Crystal record: SnGeSb4Te8 (C2/m)

The starting structure is that of GeBi2Te4 (R-3m), with half of the Ge replaced by Sn and Bi replaced by Sb in one ordered arrangement.

rVV10: plane-wave DFT (our DFT code), gave the structure
HSE06@PBE: hybrid DFT (GPAW), at the rVV10 geometry
r2SCAN: meta-GGA DFT (our DFT code), at the rVV10 geometry

Computing times, on virtual CPUs of a shared Intel Xeon (Granite Rapids) server
Method | k-points | One run
rVV10 (our DFT code) | 6×6×3 | 3.2 min on 2 CPUs
r2SCAN (our DFT code) | 6×6×3 | 3.6 min on 8 CPUs
HSE06@PBE (GPAW) | 3×3×2 | not given
One run is the wall time to compute the 14-atom cell from scratch, at fixed geometry with those k-points, plus any analysis of its bands, orbitals and charges, which differs between methods.

The HSE06@PBE k-mesh misses a band edge, which was reached by a step of 0.24 eV along the rVV10 bands. Spin-orbit coupling is left out of the properties listed below, though the crystal holds Te. The geometry comes from the rVV10 functional, which tends to make lattice constants too large, by up to about 3%.

Band gap (eV): rVV10 gives 0.16, HSE06@PBE gives 0.34, r2SCAN gives 0.31
Formation energy (eV/atom): rVV10 gives −0.143
Volume per atom (Å³): rVV10 gives 33.31

The rVV10 gap is so narrow that the bands may be crossed or inverted.

A sample of this composition has been made, with a cell that fits R-3m (Welzmiller et al., 2014).

The crystal is monoclinic, C2/m (No. 12), with a = 27.837 Å, b = 4.402 Å, c = 7.646 Å, β = 95.4°. Its sites are Ge 2a (0, 0, 0); Sn 2d (0, 1/2, 1/2); Sb 4i (0.6390, 0, 0.212), 4i (0.1387, 0, 0.715); Te 4i (0.2005, 0, 0.065), 4i (0.3002, 0, 0.430), 4i (0.4354, 0, 0.136), 4i (0.0666, 0, 0.346). Sn has 6 Te at 3.17 Å; Ge has 6 Te at 3.08 Å; Sb has 6 Te at 3.04 to 3.31 Å.